Computed properties of NbW2VC4 (Cmm2)

NbW2VC4 was built from NbW2MoC4 (Cmm2; itself made from WMoC2 by substitution) by replacing Mo by V.

How was it computed?
Structure relaxed by r2SCAN in a DFT program. Relaxed separately: the hybrid HSE06.

Computing times, on virtual CPUs of a shared AMD EPYC server
Method | k-points | One run
r2SCAN | 10×10×8 | 2.3 min on 1 CPU
r2SCAN+SOC | 10×10×8 | 2.4 min on 2 CPUs
HSE06 | 8×8×7 | 95 s on 4 CPUs
HSE12s+SOC | 8×8×7 | 4.1 min on 16 CPUs
One run is the wall time to compute the 8-atom cell from scratch, at fixed geometry with those k-points, plus any analysis of its bands, orbitals and charges, which differs between methods.

The formation energy's elemental references include diamond-cubic C. The resistivity is only the part that phonons cause in a perfect, ordered crystal, by the Boltzmann equation with harmonic phonons and no thermal expansion. In tests, half of 74 compounds measured 1.1 to 2 times r2SCAN's value, or 1.2 to 2.1 times PBEsol's, in part from their defects. A quarter measured more, carbides often several times as much, and a few about a third less than was computed. Spin-orbit coupling is left out, and can matter with W: in tests with Ta, W, Re, Ir and Pt, leaving it out put the resistivity 4 to 36% low. With a mean free path under about 3 nm a real metal's resistivity begins to saturate. That is left out, and may be why PBEsol puts titanium's and vanadium's about 25% high. Vanadium's is 60% high in r2SCAN, which makes its coupling too strong. The mean over directions is the inverse of the mean conductivity, and is near a polycrystal's value. HSE06 tends to make a metal's bands too wide and its moments too large, so a GGA is often nearer to measurement.

Where are the atoms?
The crystal is orthorhombic (Cmm2). Its primitive cell in fractional coordinates:
a, b, c = 4.054, 4.054, 5.086 Å; α, β, γ = 90°, 90°, 92.41°
C 0 0.5 0.0049
C 0.2439 0.2439 0.4962
C 0.5 0 0.0049
C 0.7561 0.7561 0.4962
Nb 0.5 0.5 0.834
V 0 0 0.8373
W 0.248 0.752 0.3299
W 0.752 0.248 0.3299

What is known of its stability?
At 0 K, r2SCAN finds no imaginary vibration in a supercell of 144 atoms.

What does the calculation predict?
Method | Formation energy (eV/atom) | Volume per atom (Å³) | Resistivity from phonons at 300 K (mean over directions), in μΩ cm
r2SCAN | −0.186 | 10.44 | 46.0
HSE06 | −0.144 | 10.27 | n/a

It has no band gap in r2SCAN. It has none in HSE06 or HSE12s+SOC either. PBEsol in a DFT program disagrees on the resistivity from phonons at 300 K (mean over directions), giving 34.2 μΩ cm.